Relaxed structures: SnO2

Biaxial strain was applied to SnO2 in the (110) plane. Positive strain is tensile. The atoms and the rest of the lattice relaxed, so that the only stress is the imposed one.

SnO2 (P42/mnm), -1.2% biaxial strain in the (110) plane, relaxed in PBEsol:
{"group": "Cmmm", "cell": {"a": 6.664, "b": 6.776, "c": 3.173}, "sites": [["O", "4g", 0.1941, 0, 0], ["O", "4j", 0, 0.3054, 0.5], ["Sn", "2b", 0, 0.5, 0], ["Sn", "2d", 0, 0, 0.5]]}

SnO2 (P42/mnm), +1.2% biaxial strain in the (110) plane, relaxed in PBEsol:
{"group": "Cmmm", "cell": {"a": 6.714, "b": 6.826, "c": 3.251}, "sites": [["O", "4h", 0.1929, 0.5, 0.5], ["O", "4i", 0, 0.1933, 0], ["Sn", "2b", 0, 0.5, 0], ["Sn", "2d", 0, 0, 0.5]]}

SnO2 (P42/mnm), +2.4% biaxial strain in the (110) plane, relaxed in PBEsol:
{"group": "Cmmm", "cell": {"a": 6.685, "b": 6.906, "c": 3.289}, "sites": [["O", "4h", 0.1921, 0.5, 0.5], ["O", "4i", 0, 0.1929, 0], ["Sn", "2b", 0, 0.5, 0], ["Sn", "2d", 0, 0, 0.5]]}

SnO2 (P42/mnm), +2.4% biaxial strain in the (110) plane, other dimensions held, relaxed in PBEsol:
{"group": "Cmmm", "cell": {"a": 6.745, "b": 6.906, "c": 3.289}, "sites": [["O", "4h", 0.1922, 0.5, 0.5], ["O", "4i", 0, 0.1926, 0], ["Sn", "2b", 0, 0.5, 0], ["Sn", "2d", 0, 0, 0.5]]}
